Relaxed structures from a DFT study of Na on Ga's site in GaN (P63mc)

They can include metastable forms and reference structures, such as a clean host or a free molecule. Learned potentials proposed many of the starting structures, and made any amorphous part.

A periodic cell (Ga35N36Na, charge -2), relaxed in r2SCAN:
72
Lattice="9.5516 0 0 4.7758 8.2719 0 0 0 10.3689" pbc="T T T"
Na 9.561 1.843 0.008
N 9.554 7.351 1.943
N 3.187 1.835 1.955
N 6.37 1.835 1.955
N 4.78 4.595 1.951
N 7.965 4.594 1.956
N 11.146 4.594 1.955
N 6.372 7.353 1.956
N 12.737 7.352 1.955
N 9.554 1.836 2.197
Ga 1.582 0.927 2.61
Ga 4.778 0.919 2.574
Ga 7.976 0.926 2.609
Ga 3.182 3.672 2.577
Ga 6.377 3.671 2.578
Ga 9.555 3.659 2.609
Ga 4.779 6.44 2.578
Ga 7.961 6.432 2.575
Ga 11.148 6.431 2.575
N 4.784 0.917 4.533
N 3.196 3.681 4.534
N 6.373 3.68 4.535
N 4.784 6.434 4.535
N 7.97 6.438 4.533
N 11.148 6.438 4.533
N 1.622 0.91 4.579
N 7.946 0.909 4.578
N 9.56 3.704 4.579
Ga 3.2 1.842 5.187
Ga 6.368 1.841 5.186
Ga 9.559 1.841 5.17
Ga 4.785 4.599 5.186
Ga 7.964 4.604 5.187
Ga 11.156 4.604 5.187
Ga 12.74 7.349 5.187
Ga 6.379 7.35 5.187
Ga 9.559 7.355 5.188
N 3.2 1.849 7.12
N 6.355 1.847 7.12
N 9.554 1.835 7.129
N 4.779 4.594 7.137
N 7.946 4.599 7.121
N 11.164 4.599 7.12
N 6.367 7.333 7.121
N 12.74 7.332 7.121
N 9.554 7.35 7.141
Ga 1.604 0.913 7.788
Ga 4.777 0.925 7.795
Ga 7.951 0.911 7.787
Ga 3.185 3.674 7.786
Ga 6.374 3.672 7.786
Ga 9.555 3.685 7.788
Ga 4.778 6.436 7.785
Ga 7.955 6.428 7.796
Ga 11.152 6.427 7.796
N 1.773 0.823 9.648
N 7.801 0.826 9.649
N 9.56 3.881 9.647
N 4.783 0.929 9.736
N 3.197 3.682 9.736
N 6.372 3.679 9.735
N 4.782 6.434 9.734
N 7.959 6.431 9.736
N 11.157 6.431 9.737
Ga 9.557 7.354 10.344
Ga 3.177 1.821 10.352
Ga 6.389 1.819 10.352
Ga 4.785 4.6 10.362
Ga 7.991 4.595 10.353
Ga 11.128 4.595 10.353
Ga 6.384 7.378 10.353
Ga 12.732 7.379 10.353

A periodic cell (Ga35N36Na, atomic moments summing to 1.5 μB), relaxed in r2SCAN:
72
Lattice="9.5516 0 0 4.7758 8.2719 0 0 0 10.3689" pbc="T T T"
Ga 3.202 1.852 0.016
Ga 6.356 1.857 0.019
Ga 4.784 4.6 0.003
Ga 7.951 4.613 0.017
Ga 11.168 4.604 0.019
Ga 6.38 7.338 0.013
Ga 12.743 7.33 0.018
N 9.556 7.353 1.945
N 3.189 1.839 1.96
N 6.369 1.839 1.961
N 4.78 4.596 1.951
N 7.964 4.599 1.964
N 11.148 4.598 1.962
N 6.373 7.354 1.961
N 12.739 7.353 1.961
N 9.554 1.843 2.157
Ga 1.593 0.922 2.612
Ga 4.778 0.916 2.592
Ga 7.966 0.922 2.612
Ga 3.188 3.677 2.596
Ga 6.372 3.679 2.596
Ga 9.555 3.675 2.616
Ga 4.781 6.434 2.595
Ga 7.966 6.437 2.594
Ga 11.144 6.436 2.593
N 4.785 0.918 4.538
N 3.196 3.683 4.542
N 6.373 3.683 4.543
N 4.785 6.432 4.54
N 7.972 6.438 4.541
N 11.149 6.438 4.541
N 1.614 0.914 4.574
N 7.957 0.915 4.575
N 9.56 3.694 4.579
Ga 3.201 1.846 5.177
Ga 6.367 1.846 5.177
Ga 9.562 1.84 5.171
Ga 4.784 4.599 5.188
Ga 7.962 4.605 5.182
Ga 11.159 4.604 5.181
Ga 6.378 7.346 5.179
Ga 12.743 7.345 5.176
Ga 9.56 7.357 5.185
N 3.2 1.847 7.119
N 6.356 1.846 7.12
N 4.778 4.593 7.141
N 7.949 4.597 7.126
N 11.159 4.596 7.126
N 6.369 7.331 7.12
N 9.554 7.35 7.139
N 12.739 7.332 7.12
N 9.555 1.829 7.157
Ga 1.621 0.9 7.743
Ga 7.938 0.902 7.733
Ga 9.553 3.691 7.744
Ga 4.777 0.92 7.769
Ga 3.188 3.674 7.775
Ga 6.37 3.675 7.774
Ga 4.779 6.431 7.773
Ga 7.96 6.429 7.776
Ga 11.147 6.428 7.771
N 1.813 0.797 9.64
N 7.746 0.795 9.639
N 9.558 3.924 9.646
N 4.784 0.918 9.723
N 3.194 3.68 9.732
N 6.374 3.68 9.731
N 4.783 6.436 9.73
N 7.969 6.436 9.726
N 11.146 6.436 9.724
Na 9.556 1.835 10.322
Ga 9.555 7.354 10.364

A periodic cell (Ga35N36Na, charge +2), relaxed in r2SCAN:
72
Lattice="9.5516 0 0 4.7758 8.2719 0 0 0 10.3689" pbc="T T T"
Ga 9.554 7.358 0.034
Ga 3.389 1.977 0.135
Ga 6.194 1.978 0.131
Ga 4.782 4.497 0.055
Ga 6.275 7.21 0.063
Ga 12.839 7.212 0.064
Na 9.689 2.228 0.205
N 7.948 4.617 1.946
N 11.145 4.614 1.941
N 3.17 1.813 1.984
N 6.377 1.815 1.983
N 4.773 4.547 1.983
N 12.753 7.348 1.967
N 6.344 7.351 1.969
N 9.55 7.352 1.968
N 9.547 1.854 2.283
Ga 3.149 3.69 2.631
Ga 6.396 3.689 2.633
Ga 9.545 3.719 2.636
Ga 4.773 6.401 2.628
Ga 7.956 6.439 2.611
Ga 11.143 6.439 2.612
Ga 1.558 0.901 2.663
Ga 4.775 0.879 2.657
Ga 7.988 0.902 2.655
N 7.958 6.459 4.549
N 1.616 0.905 4.605
N 4.778 0.93 4.584
N 7.939 0.906 4.601
N 3.176 3.668 4.562
N 6.379 3.668 4.564
N 9.553 3.772 4.566
N 4.778 6.411 4.561
N 11.151 6.459 4.551
Ga 9.551 1.906 5.049
Ga 3.184 1.841 5.204
Ga 6.372 1.841 5.203
Ga 4.777 4.573 5.188
Ga 7.953 4.631 5.195
Ga 11.154 4.631 5.195
Ga 6.363 7.338 5.186
Ga 12.746 7.343 5.186
Ga 9.553 7.351 5.202
N 9.545 1.976 7.003
N 4.773 4.535 7.138
N 11.184 4.65 7.127
N 7.914 4.651 7.126
N 6.334 7.339 7.149
N 3.163 1.821 7.192
N 6.383 1.824 7.19
N 12.768 7.344 7.153
N 9.551 7.362 7.156
Ga 1.495 0.954 7.545
Ga 8.048 0.958 7.559
Ga 9.548 3.791 7.734
Ga 4.774 0.912 7.767
Ga 3.16 3.677 7.76
Ga 6.387 3.678 7.761
Ga 4.775 6.354 7.765
Ga 7.95 6.464 7.789
Ga 11.152 6.466 7.786
N 0.645 0.467 9.365
N 8.905 0.476 9.378
N 9.555 4.089 9.583
N 4.789 0.934 9.739
N 3.129 3.651 9.728
N 6.427 3.652 9.725
N 4.782 6.216 9.729
N 7.914 6.57 9.739
N 11.198 6.577 9.735
Ga 7.983 4.69 10.367
Ga 11.127 4.708 10.361

A periodic cell (Ga35N36Na, charge +2, atomic moments summing to 1.5 μB), relaxed in r2SCAN:
72
Lattice="9.5516 0 0 4.7758 8.2719 0 0 0 10.3689" pbc="T T T"
Ga 7.949 4.658 0.001
Ga 6.414 7.315 0.003
Ga 6.471 1.954 0.182
Ga 12.887 7.383 0.183
N 8.415 1.18 0.537
N 9.19 1.629 1.678
N 3.068 1.798 1.917
N 4.698 4.549 1.924
N 11.052 4.514 1.916
N 7.857 4.58 1.933
N 6.302 7.27 1.934
N 9.499 7.322 1.935
N 6.234 1.822 2.09
N 12.655 7.244 2.09
Ga 1.488 0.825 2.483
Ga 9.418 3.632 2.484
Ga 4.644 0.868 2.616
Ga 3.111 3.634 2.571
Ga 6.275 3.68 2.625
Ga 4.733 6.35 2.625
Ga 11.033 6.344 2.615
Ga 7.922 6.412 2.587
Ga 7.709 0.773 2.764
N 1.535 0.905 4.455
N 4.73 0.891 4.55
N 9.51 3.636 4.457
N 3.156 3.661 4.514
N 7.946 6.427 4.522
N 11.095 6.41 4.549
N 6.323 3.681 4.552
N 4.756 6.394 4.551
N 7.924 0.899 4.665
Ga 3.148 1.829 5.141
Ga 7.924 4.591 5.138
Ga 11.117 4.571 5.141
Ga 6.345 7.326 5.138
Ga 9.567 1.847 5.154
Ga 6.28 1.861 5.162
Ga 4.736 4.574 5.208
Ga 9.524 7.338 5.204
Ga 12.711 7.267 5.161
N 3.229 1.843 7.086
N 6.378 1.866 7.133
N 7.94 4.612 7.075
N 11.172 4.631 7.086
N 6.373 7.327 7.074
N 12.766 7.347 7.132
N 9.62 1.877 7.192
N 4.776 4.594 7.154
N 9.577 7.367 7.154
Ga 7.99 0.936 7.337
Ga 1.697 0.859 7.714
Ga 3.177 3.671 7.745
Ga 9.553 3.797 7.711
Ga 7.976 6.443 7.74
Ga 4.808 0.929 7.792
Ga 6.379 3.699 7.775
Ga 4.802 6.431 7.774
Ga 11.169 6.457 7.792
N 2.018 0.695 9.585
N 9.57 4.167 9.58
N 3.174 3.671 9.707
N 6.405 3.7 9.732
N 4.815 6.452 9.732
N 8.04 6.482 9.69
N 5.002 0.969 9.751
N 11.299 6.607 9.752
Na 10.079 2.149 9.983
Ga 4.771 4.593 10.349
Ga 11.213 4.738 10.35
Ga 3.338 1.829 10.35
Ga 9.625 7.397 10.362

A periodic cell (Ga35N36Na, charge -1, atomic moments summing to 0.7 μB), relaxed in r2SCAN:
72
Lattice="9.5516 0 0 4.7758 8.2719 0 0 0 10.3689" pbc="T T T"
Ga 3.181 1.842 0.002
Ga 6.362 1.857 0.017
Ga 4.789 4.602 0.001
Ga 11.142 4.589 -0.001
Ga 12.747 7.335 0.016
N 9.556 7.352 1.944
N 3.188 1.837 1.957
N 6.37 1.837 1.963
N 4.782 4.596 1.953
N 7.966 4.596 1.957
N 11.148 4.595 1.956
N 6.373 7.354 1.958
N 12.738 7.352 1.963
N 9.549 1.833 2.166
Ga 1.577 0.928 2.609
Ga 4.776 0.916 2.586
Ga 7.977 0.926 2.62
Ga 3.185 3.675 2.585
Ga 6.379 3.678 2.588
Ga 9.555 3.655 2.607
Ga 4.785 6.438 2.589
Ga 7.963 6.433 2.582
Ga 11.144 6.43 2.585
N 4.784 0.918 4.538
N 3.198 3.682 4.536
N 6.373 3.681 4.54
N 4.785 6.433 4.54
N 7.971 6.438 4.535
N 11.148 6.438 4.537
N 1.619 0.912 4.578
N 7.948 0.91 4.585
N 9.561 3.7 4.576
Ga 3.198 1.844 5.18
Ga 6.366 1.843 5.183
Ga 9.561 1.842 5.166
Ga 4.785 4.599 5.187
Ga 7.965 4.604 5.182
Ga 11.157 4.602 5.18
Ga 12.74 7.346 5.183
Ga 6.38 7.35 5.183
Ga 9.559 7.355 5.186
N 3.199 1.849 7.119
N 6.353 1.847 7.125
N 9.552 1.835 7.143
N 4.779 4.594 7.14
N 7.947 4.6 7.119
N 11.164 4.597 7.118
N 6.369 7.334 7.121
N 12.738 7.331 7.125
N 9.554 7.35 7.141
Ga 7.947 0.909 7.736
Ga 1.612 0.908 7.765
Ga 4.772 0.921 7.781
Ga 3.186 3.675 7.781
Ga 6.375 3.678 7.779
Ga 9.555 3.695 7.769
Ga 4.783 6.434 7.778
Ga 7.957 6.428 7.79
Ga 11.146 6.423 7.783
N 1.788 0.82 9.64
N 7.748 0.795 9.636
N 9.565 3.89 9.641
N 4.788 0.923 9.731
N 3.202 3.685 9.734
N 6.379 3.684 9.734
N 4.789 6.439 9.733
N 7.963 6.435 9.733
N 11.156 6.439 9.731
Na 9.545 1.833 10.348
Ga 7.99 4.607 10.365
Ga 9.552 7.349 10.356
Ga 6.393 7.367 10.367

A periodic cell (Ga35N36Na, charge +1, atomic moments summing to 2.2 μB), relaxed in r2SCAN:
72
Lattice="9.5516 0 0 4.7758 8.2719 0 0 0 10.3689" pbc="T T T"
Ga 3.229 1.869 0.021
Ga 6.349 1.857 0.013
Ga 7.934 4.619 0.012
Ga 11.187 4.615 0.018
Ga 6.378 7.308 0.015
Ga 12.743 7.324 0.014
N 4.779 4.593 1.943
N 9.555 7.351 1.941
N 3.19 1.84 1.958
N 6.367 1.84 1.955
N 7.958 4.594 1.955
N 11.151 4.593 1.957
N 6.371 7.345 1.956
N 12.741 7.345 1.956
N 9.556 1.834 2.227
Ga 1.638 0.89 2.621
Ga 4.781 0.91 2.594
Ga 7.92 0.892 2.624
Ga 3.195 3.68 2.601
Ga 6.364 3.679 2.598
Ga 9.554 3.724 2.626
Ga 4.779 6.423 2.598
Ga 7.971 6.434 2.593
Ga 11.142 6.435 2.593
N 4.782 0.919 4.538
N 3.195 3.681 4.542
N 6.371 3.681 4.54
N 4.784 6.431 4.54
N 7.97 6.438 4.537
N 11.15 6.437 4.537
N 1.599 0.92 4.573
N 7.963 0.92 4.574
N 9.558 3.685 4.575
Ga 3.203 1.848 5.175
Ga 6.362 1.849 5.178
Ga 9.556 1.843 5.202
Ga 4.783 4.597 5.188
Ga 7.952 4.606 5.179
Ga 11.163 4.606 5.179
Ga 6.374 7.338 5.176
Ga 12.743 7.34 5.177
Ga 9.56 7.356 5.181
N 3.192 1.843 7.122
N 6.36 1.844 7.122
N 4.777 4.593 7.138
N 7.947 4.599 7.122
N 11.157 4.599 7.122
N 6.367 7.34 7.121
N 12.74 7.34 7.12
N 9.553 7.35 7.133
N 9.551 1.837 7.179
Ga 1.613 0.903 7.727
Ga 7.936 0.902 7.744
Ga 9.552 3.703 7.732
Ga 4.778 0.917 7.758
Ga 3.187 3.676 7.766
Ga 6.367 3.675 7.768
Ga 4.777 6.43 7.766
Ga 7.963 6.431 7.763
Ga 11.147 6.433 7.761
N 1.825 0.793 9.647
N 9.561 3.936 9.645
N 7.768 0.806 9.658
N 4.778 0.915 9.714
N 3.194 3.682 9.724
N 6.373 3.678 9.725
N 4.781 6.436 9.724
N 7.973 6.439 9.716
N 11.143 6.437 9.716
Na 9.575 1.85 10.353
Ga 4.785 4.599 10.365
Ga 9.557 7.355 10.362

A periodic cell (Ga69N70Na, charge -2), relaxed in r2SCAN:
140
Lattice="9.5516 5.5146 -5.1844 3.1839 11.0292 5.1844 11.1435 -2.7573 5.1844" pbc="T T T"
N 7.955 4.588 -3.228
N 11.144 4.591 -3.228
N 9.55 7.354 -2.998
Ga 6.372 3.678 -2.593
Ga 9.551 3.687 -2.599
Ga 7.97 6.441 -2.584
Ga 11.129 6.442 -2.581
N 18.899 3.558 -0.718
N 6.37 3.674 -0.635
N 9.547 3.681 -0.64
N 12.719 3.674 -0.644
N 15.867 3.678 -0.639
N 7.937 6.421 -0.605
N 11.167 6.418 -0.602
N 14.327 6.435 -0.635
N 9.55 9.22 -0.601
N 12.73 9.188 -0.635
N 11.145 11.947 -0.635
Ga 3.192 1.821 -0.008
Ga 6.39 1.839 0.006
Ga 9.559 1.843 -0.004
Ga 12.743 1.84 -0.005
Ga 4.773 4.594 -0.002
Ga 7.955 4.596 0.01
Ga 11.138 4.591 0.013
Ga 14.304 4.595 0.001
Ga 17.503 4.574 -0.011
Ga 15.925 7.348 -0.002
Ga 6.365 7.35 0.01
Ga 9.551 7.353 -0.039
Ga 12.737 7.351 0.008
Ga 7.953 10.109 0.013
Ga 11.142 10.113 0.008
Ga 14.317 10.105 -0.001
Ga 12.734 12.876 -0.002
N 4.771 -0.918 1.949
N 9.538 1.845 1.932
N 12.753 1.848 1.931
N 9.55 7.354 1.941
N 3.19 1.839 1.96
N 6.369 1.842 1.959
N 15.924 1.842 1.954
N 1.595 4.602 1.96
N 4.776 4.597 1.955
N 7.956 4.593 1.963
N 11.141 4.587 1.966
N 14.322 4.601 1.953
N 17.501 4.598 1.956
N 6.362 7.353 1.963
N 12.739 7.358 1.963
N 15.919 7.359 1.952
N 19.098 7.358 1.956
N 7.95 10.114 1.966
N 11.149 10.113 1.963
N 14.325 10.11 1.951
N 17.506 10.115 1.955
N 9.553 12.862 1.954
N 12.739 12.866 1.952
N 15.919 12.862 1.955
Ga 4.771 0.921 2.591
Ga 7.965 0.916 2.595
Ga 11.146 0.94 2.611
Ga 14.328 0.921 2.594
Ga 3.175 3.673 2.586
Ga 6.365 3.676 2.598
Ga 9.547 3.668 2.608
Ga 12.738 3.671 2.607
Ga 15.921 3.682 2.591
Ga 4.773 6.434 2.598
Ga 7.961 6.436 2.589
Ga 11.139 6.432 2.585
Ga 14.332 6.435 2.593
Ga 17.518 6.43 2.585
Ga 20.693 6.42 2.604
Ga 6.357 9.194 2.608
Ga 9.547 9.19 2.585
Ga 12.738 9.194 2.601
Ga 15.918 9.194 2.596
Ga 19.102 9.184 2.587
Ga 14.328 11.948 2.596
Ga 7.955 11.955 2.607
Ga 11.145 11.954 2.594
Ga 17.515 11.952 2.592
Ga 15.912 14.71 2.587
N 7.955 0.921 4.546
N 14.335 0.924 4.546
N 11.147 1.156 4.468
N 15.918 3.68 4.55
N 7.961 6.434 4.544
N 11.141 6.438 4.537
N 14.338 6.447 4.538
N 17.513 6.428 4.545
N 3.183 9.186 4.546
N 9.554 9.187 4.537
N 12.739 9.193 4.548
N 15.921 9.197 4.544
N 19.094 9.178 4.54
N 4.984 11.833 4.467
N 14.333 11.946 4.545
N 17.514 11.95 4.537
N 20.67 11.902 4.546
N 11.161 11.95 4.539
N 6.359 3.678 4.551
N 9.524 3.713 4.553
N 12.763 3.721 4.553
N 4.774 6.426 4.551
N 6.386 9.149 4.553
N 8.012 11.95 4.553
Na 11.145 -0.919 5.169
Ga 9.568 1.848 5.175
Ga 12.723 1.854 5.176
Ga 7.95 4.604 5.187
Ga 11.141 4.592 5.176
Ga 14.338 4.615 5.19
Ga 6.37 7.341 5.187
Ga 12.737 7.349 5.177
Ga 9.553 7.354 5.183
Ga 15.927 7.357 5.18
Ga 4.792 10.12 5.175
Ga 7.955 10.111 5.176
Ga 11.141 10.113 5.177
Ga 14.329 10.111 5.209
Ga 17.517 10.117 5.18
Ga 20.683 10.092 5.185
Ga 19.108 12.871 5.181
Ga 22.264 12.872 5.173
N 11.14 4.593 7.133
N 14.33 4.597 7.143
N 12.735 7.336 7.113
N 15.918 7.34 7.116
N 9.554 7.355 7.137
N 11.127 10.12 7.113
N 17.527 10.122 7.116
N 14.327 10.111 7.15
Ga 12.733 3.674 7.775
Ga 11.148 6.432 7.782
Ga 14.327 6.442 7.779
Ga 9.551 9.198 7.782
Ga 12.716 9.181 7.793
Ga 15.938 9.185 7.795

A periodic cell (Ga69N70Na, atomic moments summing to 1.5 μB), relaxed in r2SCAN:
140
Lattice="9.5516 5.5146 -5.1844 3.1839 11.0292 5.1844 11.1435 -2.7573 5.1844" pbc="T T T"
N 7.955 4.591 -3.225
N 11.143 4.593 -3.229
N 9.54 7.365 -3.03
Ga 6.366 3.673 -2.586
Ga 9.553 3.681 -2.591
Ga 7.956 6.436 -2.575
Ga 11.136 6.439 -2.588
N 18.869 3.538 -0.733
N 6.369 3.672 -0.634
N 9.548 3.677 -0.637
N 12.727 3.672 -0.642
N 15.886 3.672 -0.644
N 7.94 6.422 -0.612
N 11.156 6.422 -0.618
N 14.326 6.433 -0.637
N 9.548 9.215 -0.603
N 12.73 9.188 -0.633
N 11.146 11.947 -0.632
Ga 3.206 1.829 0.005
Ga 6.385 1.838 0.007
Ga 9.555 1.84 -0.009
Ga 12.743 1.838 -0.011
Ga 4.781 4.594 0.006
Ga 7.956 4.592 0.01
Ga 11.139 4.591 0.006
Ga 14.306 4.598 0.001
Ga 17.469 4.602 0.016
Ga 6.363 7.35 0.013
Ga 9.548 7.354 -0.024
Ga 12.733 7.352 0.006
Ga 15.912 7.353 0.002
Ga 7.951 10.112 0.016
Ga 11.144 10.112 0.014
Ga 14.319 10.104 0.004
Ga 12.739 12.863 0.004
N 4.772 -0.919 1.949
N 9.542 1.843 1.941
N 12.748 1.844 1.939
N 9.549 7.353 1.942
N 3.187 1.839 1.957
N 6.369 1.84 1.96
N 15.921 1.839 1.955
N 1.592 4.601 1.966
N 4.774 4.594 1.959
N 7.955 4.593 1.961
N 11.142 4.59 1.96
N 14.325 4.596 1.951
N 17.5 4.596 1.96
N 6.363 7.35 1.962
N 12.737 7.354 1.959
N 15.919 7.354 1.955
N 19.097 7.359 1.962
N 7.95 10.112 1.965
N 11.146 10.112 1.965
N 14.326 10.109 1.957
N 17.508 10.112 1.956
N 9.552 12.864 1.955
N 12.738 12.868 1.957
N 15.92 12.863 1.957
Ga 4.774 0.918 2.592
Ga 7.958 0.917 2.59
Ga 11.146 0.936 2.556
Ga 14.331 0.916 2.592
Ga 3.181 3.672 2.599
Ga 6.364 3.676 2.599
Ga 9.546 3.678 2.595
Ga 12.737 3.678 2.594
Ga 15.913 3.675 2.599
Ga 4.775 6.43 2.601
Ga 7.96 6.435 2.59
Ga 11.138 6.436 2.584
Ga 14.328 6.433 2.589
Ga 17.511 6.432 2.597
Ga 20.691 6.437 2.62
Ga 6.362 9.187 2.603
Ga 9.547 9.19 2.587
Ga 12.736 9.192 2.598
Ga 15.917 9.192 2.595
Ga 19.101 9.194 2.594
Ga 14.328 11.946 2.596
Ga 7.958 11.95 2.603
Ga 11.144 11.952 2.594
Ga 17.514 11.951 2.589
Ga 15.916 14.706 2.588
N 7.956 0.918 4.546
N 14.333 0.917 4.547
N 11.143 1.19 4.46
N 9.537 3.7 4.546
N 12.748 3.701 4.547
N 7.963 6.427 4.544
N 11.141 6.433 4.537
N 14.33 6.433 4.536
N 17.512 6.427 4.547
N 3.187 9.184 4.547
N 9.551 9.185 4.54
N 15.919 9.19 4.549
N 19.099 9.185 4.543
N 4.984 11.825 4.456
N 11.154 11.948 4.543
N 17.515 11.949 4.538
N 20.679 11.919 4.542
N 6.362 3.675 4.552
N 15.917 3.674 4.551
N 4.775 6.424 4.552
N 6.384 9.151 4.55
N 12.739 9.189 4.552
N 7.998 11.947 4.551
N 14.332 11.943 4.551
Na 11.138 -0.919 5.131
Ga 9.52 1.868 5.205
Ga 12.77 1.865 5.207
Ga 7.945 4.602 5.19
Ga 11.141 4.6 5.182
Ga 14.339 4.606 5.193
Ga 6.37 7.334 5.19
Ga 12.736 7.344 5.169
Ga 15.922 7.347 5.175
Ga 9.55 7.352 5.18
Ga 4.795 10.092 5.187
Ga 7.956 10.107 5.177
Ga 11.137 10.111 5.168
Ga 14.33 10.107 5.192
Ga 17.516 10.114 5.175
Ga 20.689 10.09 5.191
Ga 22.279 12.823 5.199
Ga 19.103 12.864 5.186
N 11.142 4.591 7.135
N 14.329 4.593 7.143
N 12.736 7.333 7.116
N 15.917 7.334 7.114
N 9.555 7.353 7.134
N 11.13 10.116 7.118
N 17.525 10.119 7.116
N 14.331 10.103 7.165
Ga 12.713 9.173 7.737
Ga 12.736 3.68 7.785
Ga 11.143 6.429 7.773
Ga 14.331 6.433 7.776
Ga 9.545 9.192 7.77
Ga 15.954 9.168 7.764

A periodic cell (Ga69N70Na, charge -1, atomic moments summing to 0.7 μB), relaxed in r2SCAN:
140
Lattice="9.5516 5.5146 -5.1844 3.1839 11.0292 5.1844 11.1435 -2.7573 5.1844" pbc="T T T"
N 7.958 4.591 -3.222
N 11.149 4.591 -3.224
N 9.547 7.353 -3.025
Ga 6.37 3.677 -2.584
Ga 9.557 3.685 -2.591
Ga 7.972 6.442 -2.57
Ga 11.127 6.443 -2.579
N 18.865 3.538 -0.737
N 6.37 3.674 -0.631
N 9.55 3.681 -0.636
N 12.729 3.674 -0.64
N 15.887 3.676 -0.639
N 7.938 6.421 -0.602
N 11.165 6.419 -0.605
N 14.328 6.435 -0.632
N 9.55 9.217 -0.603
N 12.731 9.188 -0.633
N 11.147 11.948 -0.632
Ga 3.191 1.825 0.002
Ga 6.385 1.839 0.01
Ga 9.557 1.844 -0.004
Ga 12.744 1.84 -0.004
Ga 4.774 4.593 0.006
Ga 7.956 4.595 0.015
Ga 11.142 4.592 0.014
Ga 14.309 4.599 0.005
Ga 17.48 4.606 0.014
Ga 6.365 7.351 0.016
Ga 9.551 7.353 -0.031
Ga 12.736 7.352 0.01
Ga 15.92 7.355 0.003
Ga 7.956 10.111 0.015
Ga 11.143 10.111 0.011
Ga 14.318 10.105 0.003
Ga 12.739 12.868 0.003
N 9.539 1.847 1.935
N 12.752 1.847 1.936
N 9.552 7.354 1.943
N 4.775 -0.917 1.952
N 3.188 1.838 1.963
N 6.369 1.842 1.963
N 15.924 1.842 1.957
N 1.593 4.602 1.964
N 4.775 4.596 1.96
N 7.956 4.594 1.966
N 11.143 4.588 1.967
N 14.327 4.599 1.955
N 17.505 4.598 1.962
N 6.363 7.353 1.967
N 12.741 7.357 1.965
N 15.921 7.358 1.956
N 19.101 7.362 1.961
N 7.952 10.115 1.968
N 11.149 10.114 1.966
N 14.328 10.111 1.956
N 17.508 10.116 1.959
N 9.553 12.866 1.956
N 12.74 12.869 1.957
N 15.922 12.863 1.959
Ga 4.772 0.922 2.594
Ga 7.964 0.922 2.594
Ga 11.144 0.948 2.596
Ga 14.328 0.92 2.597
Ga 3.176 3.673 2.592
Ga 6.365 3.678 2.601
Ga 9.547 3.674 2.606
Ga 12.739 3.674 2.607
Ga 15.92 3.679 2.6
Ga 4.775 6.432 2.602
Ga 7.963 6.437 2.591
Ga 11.141 6.434 2.586
Ga 14.332 6.435 2.594
Ga 17.52 6.436 2.594
Ga 20.693 6.418 2.607
Ga 6.362 9.192 2.608
Ga 9.549 9.191 2.586
Ga 12.739 9.194 2.601
Ga 15.92 9.195 2.598
Ga 19.104 9.19 2.592
Ga 14.33 11.949 2.598
Ga 7.957 11.954 2.609
Ga 11.146 11.954 2.595
Ga 17.517 11.953 2.593
Ga 15.917 14.709 2.591
N 7.958 0.926 4.549
N 14.332 0.92 4.549
N 11.138 1.159 4.466
N 7.963 6.435 4.546
N 11.144 6.437 4.54
N 14.338 6.441 4.541
N 17.515 6.429 4.548
N 3.191 9.185 4.549
N 9.555 9.189 4.54
N 15.922 9.196 4.549
N 19.1 9.186 4.545
N 4.978 11.825 4.467
N 14.334 11.947 4.549
N 20.681 11.92 4.545
N 11.157 11.952 4.542
N 17.517 11.95 4.54
N 6.361 3.679 4.554
N 9.527 3.714 4.554
N 12.757 3.71 4.555
N 15.919 3.678 4.554
N 4.776 6.426 4.555
N 6.389 9.149 4.555
N 12.742 9.194 4.553
N 8.003 11.95 4.556
Na 11.131 -0.926 5.145
Ga 9.557 1.863 5.188
Ga 12.731 1.85 5.189
Ga 7.948 4.607 5.191
Ga 11.143 4.595 5.179
Ga 14.338 4.609 5.195
Ga 6.372 7.338 5.191
Ga 12.739 7.347 5.172
Ga 9.554 7.355 5.181
Ga 15.927 7.354 5.181
Ga 4.802 10.107 5.186
Ga 7.957 10.111 5.179
Ga 11.14 10.116 5.172
Ga 14.333 10.113 5.202
Ga 17.518 10.115 5.182
Ga 20.69 10.092 5.191
Ga 22.283 12.835 5.198
Ga 19.104 12.867 5.188
N 11.144 4.595 7.136
N 14.33 4.597 7.147
N 12.738 7.337 7.117
N 15.919 7.338 7.118
N 9.556 7.356 7.136
N 11.13 10.121 7.117
N 17.526 10.121 7.12
N 14.33 10.111 7.159
Ga 12.72 9.183 7.744
Ga 12.736 3.674 7.78
Ga 11.147 6.431 7.776
Ga 14.333 6.438 7.78
Ga 9.55 9.197 7.776
Ga 15.946 9.178 7.785
